Computed properties of TlHgInBr5Cl (P1)

This crystal was built from TlHgInCl6 (P312) by replacing 83.3% of the Cl by Br in an ordered pattern.

VASP relaxed the cell in r2SCAN, with PBE PAW potentials (Cl, Br, In_d, Hg, Tl_d), a 450 eV cutoff, Gaussian smearing of 0.02 eV. That geometry also served for the hybrid HSE06 (VASP). A copy was also relaxed with PBEsol (VASP).

Computing times, on virtual CPUs of a shared Intel Xeon server
Method | k-points | One run
r2SCAN (VASP) | 4×4×4 | 8.5 min on 2 CPUs
PBEsol (VASP) | 4×4×4 | 4.7 min on 1 CPU
LAK (VASP) | 4×4×4 | 14 min on 2 CPUs
HSE06 (VASP) | 2×2×2 | 3.7 min on 6 CPUs
One run is the wall time to compute the 9-atom cell from scratch, at fixed geometry with those k-points, plus any analysis of its bands, orbitals and charges, which differs between methods.

Spin-orbit coupling is left out of the properties listed below, though the crystal holds Hg and Tl. The formation energy's elemental references include the Br2 molecule. A review of the runs doubts the bulk modulus and band gap from PBEsol (VASP), as this method may have relaxed the cell to another structure than the given one.

Band gap (eV): r2SCAN gives 2.63, HSE06 gives 3.22, PBEsol gives 2.04
Formation energy (eV/atom): r2SCAN gives −0.989, PBEsol gives −0.848
Volume per atom (Å³): r2SCAN gives 34.57, PBEsol gives 33.25
Bulk modulus (GPa): r2SCAN gives 14, PBEsol gives 17

In r2SCAN the gap is indirect; the valence edge is mainly Br p; the conduction edge is mainly Hg s and Br p. Local-orbital LDA in the program SIESTA disagrees on the volume per atom, giving 30.25 Å³.

At 0 K, PBEsol finds a vibration that is very soft or unstable.

The crystal is triclinic (P1). Its primitive cell in JSON:
{"lattice_angstrom": [[7.3263, -0.2649, 0.2531], [-3.8925, 6.142, 0.0756], [0.2558, 0.2388, 7.0943]], "species": ["Cl", "Br", "Br", "Br", "Br", "Br", "In", "Hg", "Tl"], "fractional": [[0.3816, 0.0121, 0.7277], [0.9743, 0.3751, 0.7239], [0.6294, 0.6211, 0.7253], [0.9954, 0.6353, 0.2649], [0.6476, 0.0195, 0.2861], [0.3621, 0.3331, 0.2947], [0.655, 0.3396, 0.5055], [0.3353, 0.6565, 0.4943], [0.0195, 0.0076, 0.9776]]}